Cubic La12Co6Pb from first principles

The starting structure is Materials Project mp-1211847.

Method
VASP relaxed the atoms and the lattice in PBE, with PBE PAW potentials (Co, La, Pb_d), a 520 eV cutoff, Gaussian smearing of 0.1 eV and 4×4×4 k-points along the computed cell's own vectors. The spins are collinear and spin–orbit coupling is left out, so no moment has an orbital part. An atom's moment is the part within a sphere round it, so the atoms' moments needn't add up to the cell's.

Computing times, on virtual CPUs of a shared server
Method | k-points | Work | Runs | Total CPU time
PBE (VASP) | 4×4×4 | 1 cell of 19 atoms, relaxed | 4 | 10 h
A total includes any relaxation, mostly from another method's geometry, and further runs for band edges, spin states, other properties or references, whose cells and meshes can differ.

The PBE formation energy is against the pure elements, each relaxed by the same method, and has no fitted corrections. In a test on known compounds, such values lay typically 0.05 eV per atom from measured enthalpies, and over 0.18 in one case of ten. It doesn't show whether the crystal is stable against other compounds.

Structure
The crystal is cubic (Im-3). Its 19-atom cell in extended XYZ format, in Å:
19
Lattice="-5.0983 5.0983 5.0983 5.0983 -5.0983 5.0983 5.0983 5.0983 -5.0983" pbc="T T T"
Co 9.014 0 0
Co 1.182 0 0
Co 0 6.281 0
Co 0 3.916 0
Co 0 5.098 3.916
Co 5.098 0 1.182
La 0 1.94 1.913
La 5.098 3.158 3.185
La 0 8.257 1.913
La 5.098 -3.158 3.185
La 7.012 0 3.158
La -1.913 5.098 1.94
La 1.913 5.098 1.94
La 3.185 0 3.158
La -1.94 3.185 5.098
La 7.038 1.913 0
La 3.158 1.913 0
La 1.94 3.185 5.098
Pb 0 0 5.098

Spin moments in μB, in the same order of atoms:
PBE: 0.00 0.00 0.00 0.00 0.00 0.00 0.00 0.00 0.00 0.00 0.00 0.00 0.00 0.00 0.00 0.00 0.00 0.00 0.00

Results
Net spin moment of the 19-atom cell: PBE gives 0.00 μB
Formation energy: PBE gives −0.190 eV/atom
Volume: PBE gives 27.90 Å³ per atom

In PBE the state given has no atom with a moment of 0.1 μB or more, and no gap or one of under 0.1 eV. Its spins started with sizes of 2.5 μB on Co. The crystal was first relaxed from a start with parallel spins, and two other patterns of signs were then tried at that geometry. Both ended with much the same moments as the first. An order that wasn't tried may lie lower. The relaxation kept the symmetry of the atoms and their starting spins. Any distortions of under 0.02 Å were then averaged out. The crystal started in the space group Immm and ended in Im-3.